Relaxed structures from a DFT study of interstitial C in As2Se3 (C2/m)

They can include metastable forms and reference structures, such as a clean host or a free molecule. Learned potentials proposed many of the starting structures, and made any amorphous part.

A periodic cell (As20CSe30, charge +3, net moment 1 μB), relaxed in HSE06:
51
Lattice="-0.8078 0 9.4708 6.8407 -9.333 0.0162 6.8407 9.333 0.0162" pbc="T T T"
Se 4.974 1.868 0.203
Se 4.961 -1.792 0.281
Se 4.964 5.524 0.281
Se 5.045 -5.511 0.569
Se 11.886 -0.087 0.587
As 9.469 -3.805 1.309
As 2.626 -1.796 1.291
As 9.516 -0.048 1.318
As 9.517 3.778 1.322
As 2.637 1.863 1.36
Se 7.004 -3.722 2.65
Se 6.886 0.005 2.583
Se 6.886 3.73 2.582
Se 7.096 -7.466 2.707
Se 7.003 7.455 2.651
Se 3.255 -3.826 3.203
Se 10.092 -1.771 3.225
Se 3.391 -0.039 3.249
Se 10.076 1.866 3.215
Se 3.39 3.771 3.247
As 7.803 1.868 3.944
As 7.813 -1.817 3.982
As 1.161 -0.028 4.035
As 7.817 5.55 3.98
As 8.001 -5.571 4.053
As 4.709 -5.56 5.282
As 11.549 -0.039 5.299
As 4.782 -1.873 5.385
As 4.735 1.869 5.385
As 4.78 5.603 5.385
Se 5.895 -7.466 6.342
Se 9.393 -3.602 6.311
Se 2.553 -1.994 6.294
Se 2.513 1.867 6.265
Se 9.418 0.239 6.502
Se 9.42 3.494 6.505
Se 5.764 -3.775 6.636
Se 5.763 7.507 6.635
Se 5.657 -0.003 6.773
Se 5.664 3.738 6.774
C 9.597 1.865 7.617
As 3.285 0.068 8.149
As 3.288 3.667 8.146
As 3.304 -3.536 8.166
As 10.145 -2.064 8.184
As 11.289 1.867 8.681
Se 8.095 1.864 8.865
Se 7.876 -1.948 9.182
Se 7.877 5.681 9.18
Se 7.793 -5.651 9.272
Se 0.948 0.049 9.252

A periodic cell (As20CSe30, charge +2), relaxed in DD-RSH-CAM:
51
Lattice="-0.8078 0 9.4708 6.8407 -9.333 0.0162 6.8407 9.333 0.0162" pbc="T T T"
Se 5.121 -5.646 0.233
Se 11.959 0.042 0.24
Se 5.007 -1.907 0.34
Se 4.998 5.626 0.344
Se 4.735 1.874 0.667
As 1.411 1.865 0.791
As 9.492 -3.593 1.329
As 2.611 -1.996 1.349
As 9.614 0.054 1.371
As 9.598 3.679 1.39
C 3.165 1.882 1.828
Se 7.233 -0.006 2.747
Se 7.234 3.72 2.738
Se 7.104 -3.753 2.802
Se 7.141 7.497 2.815
Se 3.409 0.253 2.94
Se 3.396 3.507 2.949
Se 3.487 -3.57 3.204
Se 10.345 -2.05 3.2
Se 10.408 1.856 3.28
Se 6.929 -7.45 3.379
As 8.109 -1.892 4.1
As 8.18 1.865 4.14
As 8.079 5.641 4.093
As 8.167 -5.561 4.271
As 1.424 0.111 4.37
As 4.861 -5.572 5.438
As 5.047 1.849 5.423
As 5.052 -1.847 5.5
As 11.725 -0.04 5.455
As 5.049 5.549 5.511
Se 2.743 1.854 6.147
Se 9.63 -3.807 6.35
Se 2.79 -1.801 6.333
Se 9.499 -0.067 6.259
Se 9.487 3.781 6.27
Se 5.75 -7.472 6.825
Se 5.885 -3.723 6.835
Se 6.011 0.026 6.798
Se 6.009 3.667 6.803
Se 5.891 7.439 6.836
As 3.424 -3.764 8.222
As 10.257 -1.826 8.192
As 3.409 -0.107 8.226
As 10.262 1.88 8.17
As 3.413 3.818 8.26
Se 7.883 -5.515 8.889
Se 1.044 -0.106 8.893
Se 7.915 -1.765 9.219
Se 7.906 5.498 9.247
Se 7.892 1.866 9.359
